Relaxed structures: WTiMo2S8

In WTiMo2S8, one Mo atom in 4 (site 2 of 2) was replaced by Sc, Sb or Re. All runs used one cell of 24 atoms, in which the atoms and the lattice relaxed.

WTiMo2S8 (Pmm2), relaxed in r2SCAN+D3(BJ)-ATM:
{"group": "Pmm2", "cell": {"a": 3.201, "b": 12.299, "c": 5.582}, "sites": [["Mo", "1b", 0, 0.5, 0.3394], ["Mo", "1c", 0.5, 0, 0.1678], ["S", "2g", 0, 0.1255, 0.3345], ["S", "2g", 0, 0.3735, 0.6675], ["S", "2h", 0.5, 0.1251, 0.833], ["S", "2h", 0.5, 0.3768, 0.1692], ["Ti", "1d", 0.5, 0.5, 0.8189], ["W", "1a", 0, 0, 0.6654]]}

Sc substituting for Mo (site 2 of 2) in WTiMo2S8 (Pmm2), 1 in 4, relaxed in r2SCAN+D3(BJ):
{"group": "Amm2", "cell": {"a": 12.154, "b": 6.511, "c": 11.265}, "sites": [["Mo", "2b", 0.5, 0, 0.1633], ["Mo", "4d", 0, 0.25, 0.0843], ["S", "4c", 0.1257, 0, 0.1676], ["S", "4c", 0.1257, 0, 0.6675], ["S", "4c", 0.3711, 0, 0.8393], ["S", "4c", 0.3769, 0, 0.3299], ["S", "8f", 0.1254, 0.2497, 0.4165], ["S", "8f", 0.3723, 0.2377, 0.0812], ["Sc", "2b", 0.5, 0, 0.6674], ["Ti", "4e", 0.5, 0.2434, 0.9174], ["W", "2a", 0, 0, 0.3331], ["W", "2a", 0, 0, 0.8331]]}

Sc substituting for Mo (site 2 of 2) in WTiMo2S8 (Pmm2), 1 in 4, relaxed in rVV10:
{"group": "Amm2", "cell": {"a": 12.234, "b": 6.597, "c": 11.42}, "sites": [["Mo", "2b", 0.5, 0, 0.1635], ["Mo", "4d", 0, 0.25, 0.0843], ["S", "4c", 0.1269, 0, 0.6674], ["S", "4c", 0.1269, 0, 0.1675], ["S", "4c", 0.3704, 0, 0.8391], ["S", "4c", 0.3762, 0, 0.3302], ["S", "8f", 0.1266, 0.2497, 0.4165], ["S", "8f", 0.3715, 0.2385, 0.0812], ["Sc", "2b", 0.5, 0, 0.6675], ["Ti", "4e", 0.5, 0.2432, 0.9175], ["W", "2a", 0, 0, 0.333], ["W", "2a", 0, 0, 0.8331]]}

Sc substituting for Mo (site 2 of 2) in WTiMo2S8 (Pmm2), 1 in 4, relaxed in r2SCAN+D3(BJ)-ATM:
{"group": "Amm2", "cell": {"a": 12.266, "b": 6.519, "c": 11.28}, "sites": [["Mo", "2b", 0.5, 0, 0.1634], ["Mo", "4d", 0, 0.25, 0.0843], ["S", "4c", 0.1246, 0, 0.6675], ["S", "4c", 0.1246, 0, 0.1676], ["S", "4c", 0.3722, 0, 0.8394], ["S", "4c", 0.378, 0, 0.3298], ["S", "8f", 0.1243, 0.2498, 0.4165], ["S", "8f", 0.3735, 0.2376, 0.0812], ["Sc", "2b", 0.5, 0, 0.6674], ["Ti", "4e", 0.5, 0.2435, 0.9174], ["W", "2a", 0, 0, 0.333], ["W", "2a", 0, 0, 0.8331]]}

Sb substituting for Mo (site 2 of 2) in WTiMo2S8 (Pmm2), 1 in 4, relaxed in r2SCAN+D3(BJ):
{"group": "Amm2", "cell": {"a": 12.214, "b": 6.579, "c": 11.22}, "sites": [["Mo", "2b", 0.5, 0, 0.1671], ["Mo", "4d", 0, 0.2498, 0.0838], ["S", "4c", 0.1249, 0, 0.1669], ["S", "4c", 0.125, 0, 0.6666], ["S", "4c", 0.3716, 0, 0.8395], ["S", "4c", 0.377, 0, 0.3341], ["S", "8f", 0.1247, 0.2499, 0.4156], ["S", "8f", 0.3712, 0.2301, 0.0812], ["Sb", "2b", 0.5, 0, 0.6632], ["Ti", "4e", 0.5, 0.2471, 0.9177], ["W", "2a", 0, 0, 0.3326], ["W", "2a", 0, 0, 0.8325]]}

Sb substituting for Mo (site 2 of 2) in WTiMo2S8 (Pmm2), 1 in 4, relaxed in rVV10:
{"group": "Amm2", "cell": {"a": 12.263, "b": 6.678, "c": 11.424}, "sites": [["Mo", "2b", 0.5, 0, 0.1671], ["Mo", "4d", 0, 0.2498, 0.0838], ["S", "4c", 0.1261, 0, 0.1669], ["S", "4c", 0.1262, 0, 0.6666], ["S", "4c", 0.3694, 0, 0.8424], ["S", "4c", 0.3762, 0, 0.3339], ["S", "8f", 0.1258, 0.2498, 0.4156], ["S", "8f", 0.3697, 0.2279, 0.0797], ["Sb", "2b", 0.5, 0, 0.6645], ["Ti", "4e", 0.5, 0.2456, 0.9176], ["W", "2a", 0, 0, 0.3325], ["W", "2a", 0, 0, 0.8324]]}

Sb substituting for Mo (site 2 of 2) in WTiMo2S8 (Pmm2), 1 in 4, relaxed in r2SCAN+D3(BJ)-ATM:
{"group": "Amm2", "cell": {"a": 12.332, "b": 6.587, "c": 11.235}, "sites": [["Mo", "2b", 0.5, 0, 0.8328], ["Mo", "4d", 0, 0.2499, 0.9162], ["S", "4c", 0.1237, 0, 0.8331], ["S", "4c", 0.1238, 0, 0.3334], ["S", "4c", 0.3728, 0, 0.1605], ["S", "4c", 0.3781, 0, 0.6659], ["S", "8f", 0.1235, 0.2499, 0.5844], ["S", "8f", 0.3724, 0.23, 0.9187], ["Sb", "2b", 0.5, 0, 0.3369], ["Ti", "4e", 0.5, 0.2471, 0.0823], ["W", "2a", 0, 0, 0.1675], ["W", "2a", 0, 0, 0.6674]]}

Re substituting for Mo (site 2 of 2) in WTiMo2S8 (Pmm2), 1 in 4, relaxed in r2SCAN+D3(BJ):
{"group": "Amm2", "cell": {"a": 12.192, "b": 6.369, "c": 11.128}, "sites": [["Mo", "2b", 0.5, 0, 0.8313], ["Mo", "4d", 0, 0.25, 0.4161], ["Re", "2b", 0.5, 0, 0.3317], ["S", "4c", 0.1268, 0, 0.3327], ["S", "4c", 0.1268, 0, 0.8327], ["S", "4c", 0.3726, 0, 0.6668], ["S", "4c", 0.3742, 0, 0.1677], ["S", "8f", 0.1265, 0.25, 0.5834], ["S", "8f", 0.3762, 0.2478, 0.4147], ["Ti", "4e", 0.5, 0.2483, 0.5889], ["W", "2a", 0, 0, 0.1673], ["W", "2a", 0, 0, 0.6673]]}

Re substituting for Mo (site 2 of 2) in WTiMo2S8 (Pmm2), 1 in 4, relaxed in rVV10:
{"group": "Amm2", "cell": {"a": 12.275, "b": 6.462, "c": 11.286}, "sites": [["Mo", "2b", 0.5, 0, 0.8312], ["Mo", "4d", 0, 0.25, 0.4161], ["Re", "2b", 0.5, 0, 0.3319], ["S", "4c", 0.1278, 0, 0.3328], ["S", "4c", 0.1279, 0, 0.8328], ["S", "4c", 0.3719, 0, 0.6665], ["S", "4c", 0.3735, 0, 0.1674], ["S", "8f", 0.1276, 0.25, 0.0835], ["S", "8f", 0.3752, 0.2481, 0.415], ["Ti", "4e", 0.5, 0.2481, 0.5887], ["W", "2a", 0, 0, 0.1673], ["W", "2a", 0, 0, 0.6673]]}

Re substituting for Mo (site 2 of 2) in WTiMo2S8 (Pmm2), 1 in 4, relaxed in r2SCAN+D3(BJ)-ATM:
{"group": "Amm2", "cell": {"a": 12.311, "b": 6.378, "c": 11.143}, "sites": [["Mo", "2b", 0.5, 0, 0.8313], ["Mo", "4d", 0, 0.25, 0.4161], ["Re", "2b", 0.5, 0, 0.3317], ["S", "4c", 0.1256, 0, 0.3327], ["S", "4c", 0.1256, 0, 0.8327], ["S", "4c", 0.3738, 0, 0.6669], ["S", "4c", 0.3754, 0, 0.1677], ["S", "8f", 0.1253, 0.25, 0.5835], ["S", "8f", 0.3774, 0.2477, 0.4146], ["Ti", "4e", 0.5, 0.2483, 0.589], ["W", "2a", 0, 0, 0.1673], ["W", "2a", 0, 0, 0.6673]]}
